Relaxed structures: In3Ga2AlP6

Biaxial strain was applied to In3Ga2AlP6 in the (001) plane. Positive strain is tensile. Indices refer to the conventional cell of the ordered crystal (Cm). The atoms and the rest of the lattice relaxed, so that the only stress is the imposed one.

In3Ga2AlP6 (Cm), +0.75% biaxial strain in the (001) plane, relaxed in LDA (VASP):
{"group": "Cm", "cell": {"a": 20.697, "b": 4.0, "c": 6.86, "beta": 108.76}, "sites": [["Al", "2a", 0.1648, 0.5, 0.0006], ["Ga", "2a", 0.0033, 0, 0.004], ["Ga", "2a", 0.165, 0, 0.4957], ["In", "2a", 0.0033, 0.5, 0.5028], ["In", "2a", 0.3325, 0.5, 0.5018], ["In", "2a", 0.3328, 0, 0.9968], ["P", "2a", 0.1247, 0, 0.1249], ["P", "2a", 0.1316, 0.5, 0.6309], ["P", "2a", 0.2838, 0, 0.6152], ["P", "2a", 0.2854, 0.5, 0.1199], ["P", "2a", 0.4605, 0.5, 0.6432], ["P", "2a", 0.4623, 0, 0.1143]]}

In3Ga2AlP6 (Cm), +1.5% biaxial strain in the (001) plane, relaxed in LDA (VASP):
{"group": "Cm", "cell": {"a": 20.691, "b": 4.03, "c": 6.83, "beta": 107.95}, "sites": [["Al", "2a", 0.3351, 0, 0.9993], ["Ga", "2a", 0.3349, 0.5, 0.5042], ["Ga", "2a", 0.4967, 0.5, 0.9958], ["In", "2a", 0.1672, 0.5, 0.0031], ["In", "2a", 0.1674, 0, 0.4981], ["In", "2a", 0.4966, 0, 0.4966], ["P", "2a", 0.0377, 0.5, 0.8856], ["P", "2a", 0.0396, 0, 0.3569], ["P", "2a", 0.2147, 0, 0.8804], ["P", "2a", 0.2162, 0.5, 0.3851], ["P", "2a", 0.3685, 0, 0.3695], ["P", "2a", 0.3754, 0.5, 0.8755]]}

In3Ga2AlP6 (Cm), +2.25% biaxial strain in the (001) plane, relaxed in LDA (VASP):
{"group": "Cm", "cell": {"a": 20.684, "b": 4.06, "c": 6.801, "beta": 107.14}, "sites": [["Al", "2a", 0.335, 0, 0.9992], ["Ga", "2a", 0.3347, 0.5, 0.5042], ["Ga", "2a", 0.4967, 0.5, 0.9955], ["In", "2a", 0.1672, 0.5, 0.003], ["In", "2a", 0.1674, 0, 0.498], ["In", "2a", 0.4965, 0, 0.496], ["P", "2a", 0.0378, 0.5, 0.8855], ["P", "2a", 0.0397, 0, 0.3569], ["P", "2a", 0.2148, 0, 0.8808], ["P", "2a", 0.2162, 0.5, 0.3854], ["P", "2a", 0.3686, 0, 0.3698], ["P", "2a", 0.3755, 0.5, 0.8758]]}

In3Ga2AlP6 (Cm), +2.25% biaxial strain in the (001) plane, other dimensions held, relaxed in LDA (VASP):
{"group": "Cm", "cell": {"a": 20.984, "b": 4.06, "c": 6.907, "beta": 108.52}, "sites": [["Al", "2a", 0.3349, 0, 0.9991], ["Ga", "2a", 0.3346, 0.5, 0.5035], ["Ga", "2a", 0.4968, 0.5, 0.9965], ["In", "2a", 0.1673, 0.5, 0.0026], ["In", "2a", 0.1676, 0, 0.4978], ["In", "2a", 0.4966, 0, 0.4964], ["P", "2a", 0.0378, 0.5, 0.8858], ["P", "2a", 0.0397, 0, 0.3579], ["P", "2a", 0.2146, 0, 0.8804], ["P", "2a", 0.216, 0.5, 0.3847], ["P", "2a", 0.3687, 0, 0.3696], ["P", "2a", 0.3754, 0.5, 0.8756]]}
